CsRb3Ca4As2Sb2 (I4mm)

This crystal was modelled from Cs2Ca2AsSb (P4mm) by replacing 75% of the Cs by Rb in an ordered pattern.

How was it computed?
r2SCAN: meta-GGA DFT (our DFT code), gave the structure
PBEsol: plane-wave DFT (our DFT code), relaxed for itself
SevenNet-0+D3(BJ): machine-learned potential, relaxed for itself

Computing times, on virtual CPUs of a shared AMD EPYC server
Method | k-points | One run
r2SCAN (our DFT code) | 4×4×4 | 96 s on 1 CPU
PBEsol (our DFT code) | 4×4×4 | 44 s on 1 CPU
r2SCAN+SOC (our DFT code) | 4×4×4 | 67 s on 4 CPUs
HSE06 (VASP) | 2×2×2 | not given
SevenNet-0+D3(BJ) | n/a | under 1 s on 1 CPU
One run is the wall time to compute the 12-atom cell from scratch, at fixed geometry with those k-points, plus any analysis of its bands, orbitals and charges, which differs between methods.

Spin-orbit coupling is left out of the properties listed below, though the crystal holds Sb.

Where are the atoms?
{"space_group": "I4mm (No. 107)", "abc_angstrom": [7.453, 7.453, 16.707], "angles": [90, 90, 90], "sites": [["Ca", "8c", 0.2505, 0.2505, 0.3235], ["As", "4b", 0, 0.5, 0.408], ["Sb", "2a", 0, 0, 0.2232], ["Sb", "2a", 0, 0, 0.7188], ["Cs", "2a", 0, 0, 0.0017], ["Rb", "2a", 0, 0, 0.4994], ["Rb", "4b", 0, 0.5, 0.133]]}

What does the calculation predict?
Band gap (eV): r2SCAN gives 1.96, PBEsol gives 1.51
Formation energy (eV/atom): r2SCAN gives −1.021, PBEsol gives −0.831, SevenNet-0+D3(BJ) gives −0.803
Volume per atom (Å³): r2SCAN gives 38.67, PBEsol gives 37.31, SevenNet-0+D3(BJ) gives 37.34
Mean static permittivity: r2SCAN gives 11.2, PBEsol gives 12.5
Bulk modulus (GPa): PBEsol gives 20, SevenNet-0+D3(BJ) gives 19

In r2SCAN the valence edge is mainly Sb p and As p.

What is known of its stability?
At 0 K, r2SCAN finds no imaginary vibration at the zone centre.